Relaxed structures: NiAl5

One point defect at a time was put into NiAl5: Al vacancy (site 1 of 3); Al-on-Ni antisite. The perfect cell has 36 atoms. Its lattice was held, and the atoms relaxed.

A neutral Al vacancy (site 1 of 3) in NiAl5 (Cmmm), 36-atom cell, relaxed in PBE (VASP):
{"group": "Amm2", "cell": {"a": 7.827, "b": 11.677, "c": 11.806}, "sites": [["Al", "2a", 0, 0, 0.1459], ["Al", "2a", 0, 0, 0.8334], ["Al", "2b", 0.5, 0, 0.1703], ["Al", "2b", 0.5, 0, 0.4965], ["Al", "2b", 0.5, 0, 0.8321], ["Al", "4c", 0.2432, 0, 0.6743], ["Al", "4c", 0.2517, 0, 0.9893], ["Al", "4d", 0, 0.1251, 0.3383], ["Al", "4d", 0, 0.1754, 0.687], ["Al", "4d", 0, 0.178, 0.9781], ["Al", "4e", 0.5, 0.1662, 0.6721], ["Al", "4e", 0.5, 0.1682, 0.3352], ["Al", "4e", 0.5, 0.17, 0.9967], ["Al", "8f", 0.2418, 0.1579, 0.493], ["Al", "8f", 0.248, 0.1661, 0.1777], ["Ni", "4c", 0.2739, 0, 0.3323], ["Ni", "8f", 0.266, 0.1612, 0.8347]]}

A neutral Al-on-Ni antisite in NiAl5 (Cmmm), 36-atom cell, relaxed in PBE (VASP):
{"group": "Cmmm", "cell": {"a": 11.677, "b": 11.806, "c": 7.827}, "sites": [["Al", "2a", 0, 0, 0], ["Al", "4i", 0, 0.3378, 0], ["Al", "4j", 0, 0.3465, 0.5], ["Al", "4l", 0, 0.5, 0.2434], ["Al", "8n", 0, 0.1645, 0.2582], ["Al", "8o", 0.1699, 0, 0.2562], ["Al", "8p", 0.1716, 0.1604, 0], ["Al", "8q", 0.1683, 0.1606, 0.5], ["Al", "16r", 0.1658, 0.3391, 0.2525], ["Ni", "2d", 0, 0, 0.5], ["Ni", "4g", 0.1648, 0.5, 0], ["Ni", "4h", 0.1673, 0.5, 0.5]]}
